Relaxed structures: WO2

In WO2, one W atom in 8 was replaced by Sc or In. All runs used one cell of 24 atoms, in which the atoms and the lattice relaxed.

WO2 (Fm-3m), relaxed in r2SCAN+SOC (our DFT code):
{"group": "Fm-3m", "cell": {"a": 4.908}, "sites": [["O", "8c", 0.25, 0.25, 0.25], ["W", "4a", 0, 0, 0]]}

WO2 (Fm-3m), relaxed in SCAN+rVV10 (VASP):
{"group": "Fm-3m", "cell": {"a": 4.9}, "sites": [["O", "8c", 0.25, 0.25, 0.25], ["W", "4a", 0, 0, 0]]}

WO2 (Fm-3m), relaxed in HSE06 (our DFT code):
{"group": "Fm-3m", "cell": {"a": 4.881}, "sites": [["O", "8c", 0.25, 0.25, 0.25], ["W", "4a", 0, 0, 0]]}

Sc substituting for W in WO2 (Fm-3m), 1 in 8, relaxed in r2SCAN (our DFT code):
{"group": "Fm-3m", "cell": {"a": 9.828}, "sites": [["O", "32f", 0.1246, 0.1246, 0.3754], ["O", "32f", 0.1309, 0.1309, 0.1309], ["Sc", "4a", 0, 0, 0], ["W", "4b", 0, 0, 0.5], ["W", "24d", 0, 0.25, 0.25]]}

Sc substituting for W in WO2 (Fm-3m), 1 in 8, relaxed in PBEsol (our DFT code):
{"group": "Fm-3m", "cell": {"a": 9.791}, "sites": [["O", "32f", 0.1248, 0.1248, 0.3752], ["O", "32f", 0.131, 0.131, 0.131], ["Sc", "4a", 0, 0, 0], ["W", "4b", 0, 0, 0.5], ["W", "24d", 0, 0.25, 0.25]]}

Sc substituting for W in WO2 (Fm-3m), 1 in 8, relaxed in r2SCAN+SOC (our DFT code):
{"group": "Fm-3m", "cell": {"a": 9.834}, "sites": [["O", "32f", 0.1245, 0.1245, 0.3755], ["O", "32f", 0.1309, 0.1309, 0.1309], ["Sc", "4a", 0, 0, 0], ["W", "4b", 0, 0, 0.5], ["W", "24d", 0, 0.25, 0.25]]}

Sc substituting for W in WO2 (Fm-3m), 1 in 8, relaxed in SCAN+rVV10 (VASP):
{"group": "Fm-3m", "cell": {"a": 9.822}, "sites": [["O", "32f", 0.1248, 0.1248, 0.3752], ["O", "32f", 0.1309, 0.1309, 0.1309], ["Sc", "4a", 0, 0, 0], ["W", "4b", 0, 0, 0.5], ["W", "24d", 0, 0.25, 0.25]]}

Sc substituting for W in WO2 (Fm-3m), 1 in 8, relaxed in HSE06 (our DFT code):
{"group": "Fm-3m", "cell": {"a": 9.8}, "sites": [["O", "32f", 0.1256, 0.1256, 0.3744], ["O", "32f", 0.1317, 0.1317, 0.1317], ["Sc", "4a", 0, 0, 0], ["W", "4b", 0, 0, 0.5], ["W", "24d", 0, 0.25, 0.25]]}

In substituting for W in WO2 (Fm-3m), 1 in 8, relaxed in r2SCAN (our DFT code):
{"group": "Fm-3m", "cell": {"a": 9.876}, "sites": [["In", "4a", 0, 0, 0], ["O", "32f", 0.1223, 0.1223, 0.3777], ["O", "32f", 0.1342, 0.1342, 0.1342], ["W", "4b", 0, 0, 0.5], ["W", "24d", 0, 0.25, 0.25]]}

In substituting for W in WO2 (Fm-3m), 1 in 8, relaxed in PBEsol (our DFT code):
{"group": "Fm-3m", "cell": {"a": 9.851}, "sites": [["In", "4a", 0, 0, 0], ["O", "32f", 0.1222, 0.1222, 0.3778], ["O", "32f", 0.1356, 0.1356, 0.1356], ["W", "4b", 0, 0, 0.5], ["W", "24d", 0, 0.25, 0.25]]}

In substituting for W in WO2 (Fm-3m), 1 in 8, relaxed in r2SCAN+SOC (our DFT code):
{"group": "Fm-3m", "cell": {"a": 9.879}, "sites": [["In", "4a", 0, 0, 0], ["O", "32f", 0.1224, 0.1224, 0.3776], ["O", "32f", 0.1336, 0.1336, 0.1336], ["W", "4b", 0, 0, 0.5], ["W", "24d", 0, 0.25, 0.25]]}

In substituting for W in WO2 (Fm-3m), 1 in 8, relaxed in SCAN+rVV10 (VASP):
{"group": "Fm-3m", "cell": {"a": 9.869}, "sites": [["In", "4a", 0, 0, 0], ["O", "32f", 0.1224, 0.1224, 0.3776], ["O", "32f", 0.1342, 0.1342, 0.1342], ["W", "4b", 0, 0, 0.5], ["W", "24d", 0, 0.25, 0.25]]}

In substituting for W in WO2 (Fm-3m), 1 in 8, relaxed in HSE06 (our DFT code):
{"group": "Fm-3m", "cell": {"a": 9.837}, "sites": [["In", "4a", 0, 0, 0], ["O", "32f", 0.1247, 0.1247, 0.3753], ["O", "32f", 0.1336, 0.1336, 0.1336], ["W", "4b", 0, 0, 0.5], ["W", "24d", 0, 0.25, 0.25]]}
